Relaxed structures: Hf3Ti3C2N4

One point defect at a time was put into Hf3Ti3C2N4: C vacancy (next to 2 Hf and 4 Ti); Ti vacancy (next to 2 C and 4 N); Hf vacancy (next to 3 C and 3 N). The perfect cell has 36 atoms. Its lattice was held, and the atoms relaxed.

A neutral C vacancy (next to 2 Hf and 4 Ti) in Hf3Ti3C2N4 (Cm), 36-atom cell, relaxed in r2SCAN:
35
Lattice="-5.2048 -4.7006 0.0083 -5.2048 4.7006 0.0083 3.7981 0 -8.0334" pbc="T T T"
N -5.189 -1.564 -7.3
N 0.032 0 -7.343
N -5.189 1.564 -7.3
Hf -3.764 -3.118 -6.655
Hf -3.764 3.118 -6.655
Hf -3.786 0 -6.634
N -2.324 -1.552 -5.956
N -7.53 0 -5.971
N -2.324 1.552 -5.956
Ti -0.879 0 -5.413
Ti -1.005 -3.14 -5.248
Ti -1.005 3.14 -5.248
N -4.723 -3.128 -4.686
N -4.701 0 -4.675
N -4.723 3.128 -4.686
Ti -3.369 -1.67 -4.037
Ti -8.489 0 -3.952
Ti -3.369 1.67 -4.037
C -1.931 -3.116 -3.375
C -1.931 3.116 -3.375
Hf -5.64 -3.107 -2.691
Hf -5.664 0 -2.718
Hf -5.64 3.107 -2.691
N -4.219 -1.583 -2.031
N -9.419 0 -2.009
N -4.219 1.583 -2.031
Ti -7.976 -1.566 -1.43
Ti -7.976 1.566 -1.43
Ti -2.85 0 -1.226
C -1.468 -1.551 -0.693
C -6.664 0 -0.663
C -1.468 1.551 -0.693
Hf -5.218 -1.581 -0.002
Hf -10.391 0 -0.017
Hf -5.218 1.581 -0.002

A neutral C vacancy (next to 2 Hf and 4 Ti) in Hf3Ti3C2N4 (Cm), 36-atom cell, relaxed in PBEsol:
35
Lattice="-5.1678 -4.6701 0.0084 -5.1678 4.6701 0.0084 3.7715 0 -7.9802" pbc="T T T"
N -5.15 -1.553 -7.256
N 0.032 0 -7.296
N -5.15 1.553 -7.256
Hf -3.731 -3.098 -6.609
Hf -3.751 0 -6.588
Hf -3.731 3.098 -6.609
N -2.296 -1.542 -5.904
N -7.465 0 -5.92
N -2.296 1.542 -5.904
Ti -0.862 0 -5.39
Ti -0.986 -3.118 -5.223
Ti -0.986 3.118 -5.223
N 0.477 -1.559 -4.66
N 0.477 1.559 -4.66
N -4.668 0 -4.641
Ti -3.352 -1.658 -4.014
Ti -3.352 1.658 -4.014
Ti -8.441 0 -3.932
C -1.924 -3.097 -3.354
C -1.924 3.097 -3.354
Hf -5.599 -3.085 -2.669
Hf -5.623 0 -2.697
Hf -5.599 3.085 -2.669
N -4.183 -1.573 -2.02
N -9.346 0 -2
N -4.183 1.573 -2.02
Ti -7.932 -1.557 -1.409
Ti -7.932 1.557 -1.409
Ti -2.846 0 -1.213
C -1.466 -1.541 -0.694
C -6.626 0 -0.664
C -1.466 1.541 -0.694
Hf -5.179 -1.57 0.001
Hf -10.318 0 -0.015
Hf -5.179 1.57 0.001

A neutral Ti vacancy (next to 2 C and 4 N) in Hf3Ti3C2N4 (Cm), 36-atom cell, relaxed in r2SCAN:
35
Lattice="-5.2048 -4.7006 0.0083 -5.2048 4.7006 0.0083 3.7981 0 -8.0334" pbc="T T T"
N -5.189 -1.569 -7.31
N 0.016 0.002 -7.319
N -5.195 1.567 -7.295
Hf -3.799 0.024 -6.584
Hf 1.394 1.567 -6.65
Hf -3.799 3.11 -6.584
N -2.324 1.567 -6.054
N -2.35 -1.564 -5.967
N -7.555 -0.003 -5.959
Ti -1 -3.134 -5.264
Ti -1.064 0.017 -5.235
Ti -1.064 3.117 -5.235
N 0.355 -1.446 -4.751
N -4.849 -0.121 -4.743
N 0.437 1.567 -4.705
Ti -3.248 -1.535 -3.967
Ti -8.452 -0.032 -3.959
C -1.914 -3.134 -3.381
C -7.103 -1.51 -3.354
C -1.898 -0.057 -3.362
Hf -5.564 0.044 -2.734
Hf -0.494 1.567 -2.747
Hf -5.564 3.09 -2.734
N -4.187 -1.565 -2.02
N -9.391 -0.002 -2.011
N -4.223 1.567 -1.919
Ti -7.961 -1.574 -1.454
Ti -2.757 0.007 -1.462
Ti -7.952 1.567 -1.429
C -1.455 -1.562 -0.683
C -6.66 -0.005 -0.675
C -1.447 1.567 -0.686
Hf -5.192 -1.561 -0.017
Hf -5.189 1.567 0.008
Hf -5.192 4.695 -0.017

A neutral Ti vacancy (next to 2 C and 4 N) in Hf3Ti3C2N4 (Cm), 36-atom cell, relaxed in PBEsol:
35
Lattice="-5.1678 -4.6701 0.0084 -5.1678 4.6701 0.0084 3.7715 0 -7.9802" pbc="T T T"
N -5.149 -1.559 -7.263
N 0.018 0.002 -7.272
N -5.156 1.557 -7.253
Hf 1.396 1.557 -6.606
Hf -3.762 0.023 -6.544
Hf -3.762 3.09 -6.544
N -2.298 1.557 -5.999
N -2.32 -1.556 -5.919
N -7.488 -0.001 -5.91
Ti -0.978 -3.113 -5.235
Ti -1.048 0.022 -5.213
Ti -1.048 3.092 -5.213
N 0.36 -1.446 -4.715
N -4.808 -0.111 -4.706
N 0.442 1.557 -4.67
Ti -3.238 -1.528 -3.947
Ti -8.406 -0.029 -3.939
C -1.908 -3.113 -3.36
C -7.066 -1.508 -3.336
C -1.898 -0.049 -3.344
Hf -5.535 0.039 -2.711
Hf -0.487 1.557 -2.722
Hf -5.535 3.074 -2.711
N -4.153 -1.556 -2.009
N -9.321 -0.001 -2
N -4.188 1.557 -1.918
Ti -7.919 -1.565 -1.432
Ti -2.751 0.008 -1.441
Ti -7.911 1.557 -1.409
C -1.452 -1.553 -0.681
C -6.62 -0.003 -0.673
C -1.446 1.557 -0.685
Hf -5.153 -1.552 -0.012
Hf -5.149 1.557 0.008
Hf -5.153 4.665 -0.012
